Relaxed structures: LiTaO3

One point defect at a time was put into LiTaO3: Li interstitial; O interstitial. The perfect cell has 40 atoms. Its lattice was held, and the atoms relaxed.

A neutral Li interstitial in LiTaO3 (R-3), 40-atom cell, relaxed in PBE (VASP):
{"group": "R-3", "cell": {"a": 10.516, "c": 14.476}, "sites": [["Li", "3a", 0, 0, 0], ["Li", "6c", 0, 0, 0.1646], ["Li", "18f", 0.001, 0.5003, 0.1397], ["O", "18f", 0.0048, 0.318, 0.0771], ["O", "18f", 0.006, 0.8277, 0.0739], ["O", "18f", 0.0105, 0.8542, 0.7405], ["O", "18f", 0.0259, 0.1793, 0.5863], ["Ta", "6c", 0, 0, 0.3576], ["Ta", "18f", 0.0024, 0.5019, 0.3504]]}

A neutral O interstitial in LiTaO3 (R-3), 40-atom cell, relaxed in PBE (VASP):
41
Lattice="-5.258 3.0357 -4.8252 5.258 3.0357 -4.8252 0 -6.0715 -4.8252" pbc="T T T"
Ta 0.043 -0.004 -12.311
O 0.707 -1.446 -10.958
O -1.499 0.171 -10.953
O 0.991 1.294 -10.968
Li 0.136 2.981 -10.056
Li -2.556 -1.542 -10.015
Li 2.628 -1.537 -10.048
Li 0.02 -0.032 -9.318
O 2.091 -0.015 -8.468
O -1.069 -1.78 -8.428
O -3.227 -0.127 -8.355
O -0.86 1.705 -8.374
O 1.605 2.929 -8.399
O -0.664 4.497 -8.358
O -3.508 -2.874 -8.35
O 1.752 -2.775 -8.331
O 4.263 -1.617 -8.33
Ta 0.056 -3.07 -7.466
Ta -2.578 1.481 -7.529
Ta 2.65 1.558 -7.546
Ta -2.55 -1.54 -7.009
Ta 2.708 -1.478 -7.024
Ta 0.015 3.051 -7.013
O 0.718 -1.016 -6.533
O 0.755 -4.587 -6.163
O -4.188 1.59 -6.159
O 3.588 2.843 -6.157
O -1.468 -2.88 -6.097
O -1.926 0.063 -6.135
O 3.334 0.103 -6.145
O 1.095 1.721 -6.145
O -1.681 2.796 -6.149
O 1.178 -2.191 -5.766
Li -0.091 0.281 -5.199
Li 2.717 1.441 -4.511
Li -2.646 1.575 -4.475
Li -0.124 -3.023 -4.379
O -0.889 -1.286 -3.573
O 1.647 -0.18 -3.556
O -0.601 1.461 -3.556
Ta 0.054 -0.059 -2.184
